Computed properties of AuAgO8Cl2 (R3m)

AuAgO8Cl2 was built from AuAgO8Br2 (R3m; itself made from AgO4Cl by substitution) by replacing Br by Cl.

We optimised the atoms and lattice with plane-wave PBE+D3(BJ) in VASP, keeping the symmetry. For comparison we relaxed it with the machine-learned potential MACE-MPA-0+D3(BJ).

Computing times, on virtual CPUs of a shared server
Method | k-points | One run
PBE+D3(BJ) (VASP) | 4×4×4 | 2.9 min on 1 CPU
MACE-MPA-0+D3(BJ) | n/a | under 1 s on 1 CPU
One run is the wall time to compute the 12-atom cell from scratch, at fixed geometry with those k-points, plus any analysis of its bands, orbitals and charges, which differs between methods.

A machine-learned potential finds that this structure, once disturbed, distorts and gains at least 98 meV per atom.

Property | PBE+D3(BJ) | MACE-MPA-0+D3(BJ)
Band gap (eV) | 1.34 | n/a
Formation energy (eV/atom) | 0.248 | 0.060
Volume per atom (Å³) | 21.33 | 18.93
Harmonic-mean electron mass (m_e) | 0.502 | n/a

In PBE+D3(BJ) the gap is direct; the valence edge is mainly Au d and O p; the conduction edge is mainly Au s. In GPAW, PBE+D3(BJ) gives a formation energy of 0.290 eV/atom.

At 0 K, MACE-MPA-0+D3(BJ) finds it unstable, with imaginary vibration at the zone centre (down to 79i cm⁻¹). In PBE+D3(BJ) it is unstable against its elements.

The crystal is trigonal (R3m). Its primitive cell in extended XYZ format, in Å:
12
Lattice="3.0467 5.277 0 -3.0467 5.277 0 0 -3.518 7.9598" pbc="T T T"
O -1.854 2.447 7.758
O 0 3.518 5.695
O 0 5.659 7.758
O 1.854 2.447 7.758
O 1.189 4.204 3.719
O 0 0 1.784
O 0 2.145 3.719
O -1.189 4.204 3.719
Cl 0 0 0.351
Cl 0 3.518 4.252
Ag 0 0 4.595
Au 0 7.036 0.628

Ag has 4 O at 2.32 to 2.81 Å; Au has 3 O at 2.30 Å; Cl has 4 O at 1.43 to 1.48 Å.